Relaxed structures: MgCuP

In MgCuP, every Cu atom was replaced by Li, Ag or Au. Each began in the structure of MgCuP, and the atoms and the lattice relaxed within its symmetry.

MgLiP (Pnma), relaxed in PBE (VASP):
{"group": "Pnma", "cell": {"a": 6.512, "b": 3.873, "c": 7.553}, "sites": [["Li", "4c", 0.1342, 0.25, 0.938], ["Mg", "4c", 0.0377, 0.25, 0.324], ["P", "4c", 0.2491, 0.75, 0.1224]]}
